Relaxed structures: Ti8In2C3N3

The amount of W in Ti8In2C3N3 was varied, by putting it in place of one Ti atom (next to 6 C) in cells of 64 and 16 atoms. In each cell the atoms and the lattice relaxed.

Ti8In2C3N3 (P-3m1), relaxed in WC (GPAW):
{"group": "P-3m1", "cell": {"a": 3.058, "c": 23.693}, "sites": [["C", "1a", 0, 0, 0], ["C", "2d", "1/3", "2/3", 0.8933], ["In", "2d", "1/3", "2/3", 0.2524], ["N", "1b", 0, 0, 0.5], ["N", "2d", "1/3", "2/3", 0.6022], ["Ti", "2c", 0, 0, 0.1506], ["Ti", "2c", 0, 0, 0.3529], ["Ti", "2d", "1/3", "2/3", 0.0502], ["Ti", "2d", "1/3", "2/3", 0.4485]]}

Ti8In2C3N3 (P-3m1), relaxed in r2SCAN+SOC (our DFT code):
{"group": "P-3m1", "cell": {"a": 3.073, "c": 23.855}, "sites": [["C", "1a", 0, 0, 0], ["C", "2d", "1/3", "2/3", 0.8931], ["In", "2d", "1/3", "2/3", 0.2526], ["N", "1b", 0, 0, 0.5], ["N", "2d", "1/3", "2/3", 0.6018], ["Ti", "2c", 0, 0, 0.1504], ["Ti", "2c", 0, 0, 0.3533], ["Ti", "2d", "1/3", "2/3", 0.05], ["Ti", "2d", "1/3", "2/3", 0.4485]]}

W substituting for Ti (next to 6 C) in Ti8In2C3N3 (P-3m1), 3.12% W, relaxed in r2SCAN (our DFT code):
{"group": "P3m1", "cell": {"a": 6.146, "c": 23.834}, "sites": [["C", "1a", 0, 0, 0.8932], ["C", "1b", "1/3", "2/3", 0.9999], ["C", "1c", "2/3", "1/3", 0.1069], ["C", "3d", 0.0007, 0.5003, 0.8933], ["C", "3d", 0.1663, 0.3326, 0.1062], ["C", "3d", 0.3332, 0.1666, 0.0001], ["In", "1a", 0, 0, 0.2523], ["In", "1c", "2/3", "1/3", 0.7476], ["In", "3d", 0.0003, 0.5001, 0.2522], ["In", "3d", 0.1666, 0.3332, 0.7476], ["N", "1a", 0, 0, 0.6018], ["N", "1b", "1/3", "2/3", 0.4999], ["N", "1c", "2/3", "1/3", 0.3981], ["N", "3d", 0.1667, 0.3333, 0.3981], ["N", "3d", 0.3334, 0.1667, 0.4999], ["N", "3d", 0.5, 0, 0.6018], ["Ti", "1a", 0, 0, 0.4483], ["Ti", "1b", "1/3", "2/3", 0.1498], ["Ti", "1b", "1/3", "2/3", 0.353], ["Ti", "1b", "1/3", "2/3", 0.6469], ["Ti", "1b", "1/3", "2/3", 0.8497], ["Ti", "1c", "2/3", "1/3", 0.5515], ["Ti", "1c", "2/3", "1/3", 0.9512], ["Ti", "3d", 0.0012, 0.5006, 0.0504], ["Ti", "3d", 0.1666, 0.3333, 0.5515], ["Ti", "3d", 0.167, 0.334, 0.9501], ["Ti", "3d", 0.3332, 0.1666, 0.6469], ["Ti", "3d", 0.3334, 0.1667, 0.353], ["Ti", "3d", 0.3337, 0.1669, 0.1506], ["Ti", "3d", 0.334, 0.167, 0.85], ["Ti", "3d", 0.5, 0.0001, 0.4484], ["W", "1a", 0, 0, 0.05]]}

W substituting for Ti (next to 6 C) in Ti8In2C3N3 (P-3m1), 3.12% W, relaxed in PBEsol (our DFT code):
{"group": "P3m1", "cell": {"a": 6.105, "c": 23.639}, "sites": [["C", "1a", 0, 0, 0.8935], ["C", "1b", "1/3", "2/3", 0], ["C", "1c", "2/3", "1/3", 0.1065], ["C", "3d", 0.0006, 0.5003, 0.8936], ["C", "3d", 0.1665, 0.333, 0.106], ["C", "3d", 0.3337, 0.1669, 0], ["In", "1a", 0, 0, 0.2522], ["In", "1c", "2/3", "1/3", 0.7478], ["In", "3d", 0.0002, 0.5001, 0.2521], ["In", "3d", 0.1666, 0.3332, 0.7478], ["N", "1a", 0, 0, 0.602], ["N", "1b", "1/3", "2/3", 0.4999], ["N", "1c", "2/3", "1/3", 0.3979], ["N", "3d", 0.1667, 0.3333, 0.3979], ["N", "3d", 0.3334, 0.1667, 0.5], ["N", "3d", 0.5, 0, 0.602], ["Ti", "1a", 0, 0, 0.4484], ["Ti", "1b", "1/3", "2/3", 0.1499], ["Ti", "1b", "1/3", "2/3", 0.353], ["Ti", "1b", "1/3", "2/3", 0.6468], ["Ti", "1b", "1/3", "2/3", 0.8497], ["Ti", "1c", "2/3", "1/3", 0.5515], ["Ti", "1c", "2/3", "1/3", 0.9509], ["Ti", "3d", 0.0011, 0.5005, 0.0504], ["Ti", "3d", 0.1666, 0.3333, 0.5515], ["Ti", "3d", 0.167, 0.3339, 0.95], ["Ti", "3d", 0.3333, 0.1666, 0.6468], ["Ti", "3d", 0.3334, 0.1667, 0.353], ["Ti", "3d", 0.3339, 0.1669, 0.1506], ["Ti", "3d", 0.3339, 0.1669, 0.8499], ["Ti", "3d", 0.5, 0, 0.4484], ["W", "1a", 0, 0, 0.0501]]}

W substituting for Ti (next to 6 C) in Ti8In2C3N3 (P-3m1), 3.12% W, relaxed in r2SCAN+SOC (our DFT code):
{"group": "P3m1", "cell": {"a": 6.146, "c": 23.83}, "sites": [["C", "1a", 0, 0, 0.8932], ["C", "1b", "1/3", "2/3", 0.9999], ["C", "1c", "2/3", "1/3", 0.1069], ["C", "3d", 0.0006, 0.5003, 0.8933], ["C", "3d", 0.1663, 0.3325, 0.1062], ["C", "3d", 0.3331, 0.1666, 0.0001], ["In", "1a", 0, 0, 0.2523], ["In", "1c", "2/3", "1/3", 0.7476], ["In", "3d", 0.0003, 0.5001, 0.2522], ["In", "3d", 0.1666, 0.3332, 0.7476], ["N", "1a", 0, 0, 0.6018], ["N", "1b", "1/3", "2/3", 0.4999], ["N", "1c", "2/3", "1/3", 0.398], ["N", "3d", 0.1667, 0.3333, 0.3981], ["N", "3d", 0.3334, 0.1667, 0.4999], ["N", "3d", 0.5, 0, 0.6018], ["Ti", "1a", 0, 0, 0.4483], ["Ti", "1b", "1/3", "2/3", 0.1498], ["Ti", "1b", "1/3", "2/3", 0.3529], ["Ti", "1b", "1/3", "2/3", 0.6469], ["Ti", "1b", "1/3", "2/3", 0.8497], ["Ti", "1c", "2/3", "1/3", 0.5516], ["Ti", "1c", "2/3", "1/3", 0.9512], ["Ti", "3d", 0.0012, 0.5006, 0.0504], ["Ti", "3d", 0.1666, 0.3333, 0.5515], ["Ti", "3d", 0.167, 0.334, 0.9501], ["Ti", "3d", 0.3333, 0.1666, 0.6469], ["Ti", "3d", 0.3334, 0.1667, 0.3529], ["Ti", "3d", 0.3337, 0.1669, 0.1506], ["Ti", "3d", 0.334, 0.167, 0.85], ["Ti", "3d", 0.5, 0.0001, 0.4483], ["W", "1a", 0, 0, 0.05]]}

W substituting for Ti (next to 6 C) in Ti8In2C3N3 (P-3m1), 3.12% W, relaxed in HSE06 (our DFT code):
{"group": "P3m1", "cell": {"a": 6.117, "c": 23.715}, "sites": [["C", "1a", 0, 0, 0.8932], ["C", "1b", "1/3", "2/3", 0.9999], ["C", "1c", "2/3", "1/3", 0.1068], ["C", "3d", 0.0008, 0.5004, 0.8934], ["C", "3d", 0.1666, 0.3331, 0.1062], ["C", "3d", 0.3341, 0.167, 0], ["In", "1a", 0, 0, 0.2526], ["In", "1c", "2/3", "1/3", 0.7473], ["In", "3d", 0.0002, 0.5001, 0.2524], ["In", "3d", 0.1666, 0.3333, 0.7474], ["N", "1a", 0, 0, 0.6014], ["N", "1b", "1/3", "2/3", 0.4999], ["N", "1c", "2/3", "1/3", 0.3984], ["N", "3d", 0.1667, 0.3334, 0.3984], ["N", "3d", 0.3334, 0.1667, 0.4999], ["N", "3d", 0.5, 0, 0.6015], ["Ti", "1a", 0, 0, 0.4483], ["Ti", "1b", "1/3", "2/3", 0.1496], ["Ti", "1b", "1/3", "2/3", 0.3536], ["Ti", "1b", "1/3", "2/3", 0.6463], ["Ti", "1b", "1/3", "2/3", 0.8499], ["Ti", "1c", "2/3", "1/3", 0.5515], ["Ti", "1c", "2/3", "1/3", 0.9514], ["Ti", "3d", 0.0011, 0.5006, 0.0502], ["Ti", "3d", 0.1666, 0.3332, 0.5515], ["Ti", "3d", 0.1669, 0.3339, 0.9503], ["Ti", "3d", 0.3332, 0.1666, 0.6463], ["Ti", "3d", 0.3334, 0.1667, 0.3536], ["Ti", "3d", 0.3335, 0.1668, 0.1504], ["Ti", "3d", 0.3341, 0.1671, 0.8502], ["Ti", "3d", 0.5, 0.0001, 0.4483], ["W", "1a", 0, 0, 0.05]]}

W substituting for Ti (next to 6 C) in Ti8In2C3N3 (P-3m1), 12.5% W, relaxed in r2SCAN (our DFT code):
16
Lattice="3.0626 0 0 -1.5313 2.6523 0 0 0 23.9653" pbc="T T T"
C 0 0 0.014
W 0 1.768 1.264
C 1.531 0.884 2.564
Ti 0 0 3.629
In 0 1.768 6.059
Ti 0 0 8.46
N 1.531 0.884 9.549
Ti 0 1.768 10.746
N 0 0 11.979
Ti 1.531 0.884 13.215
N 0 1.768 14.413
Ti 0 0 15.493
In 1.531 0.884 17.901
Ti 0 0 20.328
C 0 1.768 21.415
Ti 1.531 0.884 22.712

W substituting for Ti (next to 6 C) in Ti8In2C3N3 (P-3m1), 12.5% W, relaxed in PBEsol (our DFT code):
16
Lattice="3.0426 0 0 -1.5213 2.635 0 0 0 23.7895" pbc="T T T"
C 0 0 0.008
W 0 1.757 1.257
C 1.521 0.878 2.549
Ti 0 0 3.611
In 0 1.757 6.018
Ti 0 0 8.404
N 1.521 0.878 9.475
Ti 0 1.757 10.67
N 0 0 11.892
Ti 1.521 0.878 13.116
N 0 1.757 14.311
Ti 0 0 15.374
In 1.521 0.878 17.768
Ti 0 0 20.173
C 0 1.757 21.257
Ti 1.521 0.878 22.54

W substituting for Ti (next to 6 C) in Ti8In2C3N3 (P-3m1), 12.5% W, relaxed in WC (GPAW):
16
Lattice="3.0484 0 0 -1.5242 2.64 0 0 0 23.8155" pbc="T T T"
C 0 0 0.01
W 0 1.76 1.258
C 1.524 0.88 2.553
Ti 0 0 3.618
In 0 1.76 6.023
Ti 0 0 8.403
N 1.524 0.88 9.481
Ti 0 1.76 10.679
N 0 0 11.905
Ti 1.524 0.88 13.132
N 0 1.76 14.332
Ti 0 0 15.402
In 1.524 0.88 17.789
Ti 0 0 20.19
C 0 1.76 21.277
Ti 1.524 0.88 22.564

W substituting for Ti (next to 6 C) in Ti8In2C3N3 (P-3m1), 12.5% W, relaxed in r2SCAN+SOC (our DFT code):
16
Lattice="3.0622 0 0 -1.5311 2.652 0 0 0 23.9648" pbc="T T T"
C 0 0 0.016
W 0 1.768 1.265
C 1.531 0.884 2.564
Ti 0 0 3.629
In 0 1.768 6.059
Ti 0 0 8.459
N 1.531 0.884 9.549
Ti 0 1.768 10.746
N 0 0 11.979
Ti 1.531 0.884 13.214
N 0 1.768 14.413
Ti 0 0 15.493
In 1.531 0.884 17.9
Ti 0 0 20.326
C 0 1.768 21.415
Ti 1.531 0.884 22.71

W substituting for Ti (next to 6 C) in Ti8In2C3N3 (P-3m1), 12.5% W, relaxed in HSE06 (our DFT code):
16
Lattice="3.0483 0 0 -1.5241 2.6399 0 0 0 23.85" pbc="T T T"
C 0 0 0.006
W 0 1.76 1.254
C 1.524 0.88 2.556
Ti 0 0 3.604
In 0 1.76 6.034
Ti 0 0 8.435
N 1.524 0.88 9.512
Ti 0 1.76 10.696
N 0 0 11.922
Ti 1.524 0.88 13.152
N 0 1.76 14.337
Ti 0 0 15.404
In 1.524 0.88 17.812
Ti 0 0 20.232
C 0 1.76 21.313
Ti 1.524 0.88 22.605
